Crystal record: RhPdZnAl (P4mm)

The starting structure is a calculated one from the Alexandria database (agm005186213).

Method
The geometry is from r2SCAN (our DFT code, 500 eV cutoff) under symmetry constraints. Single-point runs followed with the hybrid HSE06 (our DFT code). Values from PBEsol (our DFT code) and the machine-learned potential PET-MAD-S 1.6 follow a separate relaxation.

Computing times, on virtual CPUs of a shared AMD EPYC server
Method | k-points | One run
r2SCAN (our DFT code) | 13×13×7 | 57 s on 1 CPU
r2SCAN (VASP) | 13×13×7 | not given
PBEsol (our DFT code) | 13×13×7 | 34 s on 1 CPU
r2SCAN (our DFT code, second run) | 13×13×7 | 27 s on 1 CPU
HSE06 (our DFT code) | 12×12×7 | 2.2 min on 6 CPUs
HSE12s (our DFT code) | 12×12×7 | 94 s on 6 CPUs
PET-MAD-S 1.6 | n/a | under 1 s on 1 CPU
PBEsol+DMFT (w2dynamics) | 12×12×6 | not given
One run is the wall time to compute the 4-atom cell from scratch, at fixed geometry with those k-points, plus any analysis of its bands, orbitals and charges, which differs between methods. DMFT's k-points and times are for primitive cells, which can have fewer atoms, and one run covers its bands and all the iterations of its loop.

HSE06 tends to make a metal's bands too wide and its moments too large, so a GGA is often nearer to measurement. The density of states is a broadened average over interpolated bands, and can be 20% or more from the value at the Fermi level itself.

Properties
Property | Method and value
Formation energy (eV/atom) | r2SCAN gives −0.830, PBEsol gives −0.788, PET-MAD-S 1.6 gives −0.834
Volume per atom (Å³) | r2SCAN gives 13.59, PBEsol gives 13.45, PET-MAD-S 1.6 gives 13.67
Bulk modulus (GPa) | PBEsol gives 187, PET-MAD-S 1.6 gives 154
Density of states at E_F (states/eV per atom) | r2SCAN gives 0.29, HSE06 gives 0.22, PBEsol gives 0.30
Shear modulus (GPa) | PBEsol gives 67, PET-MAD-S 1.6 gives 72
Debye temperature from elasticity (K) | PBEsol gives 377, PET-MAD-S 1.6 gives 389
Highest phonon at Γ (cm⁻¹) | PBEsol gives 332, PET-MAD-S 1.6 gives 330

It has no band gap in r2SCAN. It has none in HSE06 or HSE12s either. Dynamical mean-field theory (PBEsol+DMFT in w2dynamics; U = 4.5 eV and J = 0.67 eV on Rh d) describes the paramagnet at 600 K. Such results depend on U and J. The paramagnet is a Fermi liquid. It has a mass enhancement of 1.0 and no large unscreened d moment.

Stability
At 0 K, PBEsol finds no imaginary vibration at the zone centre.

Structure
data_RhPdZnAl
_symmetry_space_group_name_H-M 'P4mm'
_symmetry_Int_Tables_number 99
_cell_length_a 3.021
_cell_length_b 3.021
_cell_length_c 5.957
_cell_angle_alpha 90
_cell_angle_beta 90
_cell_angle_gamma 90
loop_
_atom_site_label
_atom_site_fract_x
_atom_site_fract_y
_atom_site_fract_z
Al1 0.5 0.5 0.229
Zn1 0.5 0.5 0.7449
Rh1 0 0 0.9969
Pd1 0 0 0.4855